Relaxed structures: Hf2ZrNb2N5

In Hf2ZrNb2N5, every Zr atom was replaced by Ti or Mo. Each began in the structure of Hf2ZrNb2N5, and the atoms and the lattice relaxed within its symmetry.

Hf2MoNb2N5 (I4mm), held on the lattice of Hf2ZrNb2N5, relaxed in PBE (VASP):
{"group": "I4mm", "cell": {"a": 3.178, "c": 22.606}, "sites": [["Hf", "2a", 0, 0, 0.2006], ["Hf", "2a", 0, 0, 0.3974], ["Mo", "2a", 0, 0, 0.5933], ["N", "2a", 0, 0, 0.1039], ["N", "2a", 0, 0, 0.2994], ["N", "2a", 0, 0, 0.4963], ["N", "2a", 0, 0, 0.6969], ["N", "2a", 0, 0, 0.9027], ["Nb", "2a", 0, 0, 0.0095], ["Nb", "2a", 0, 0, 0.8]]}
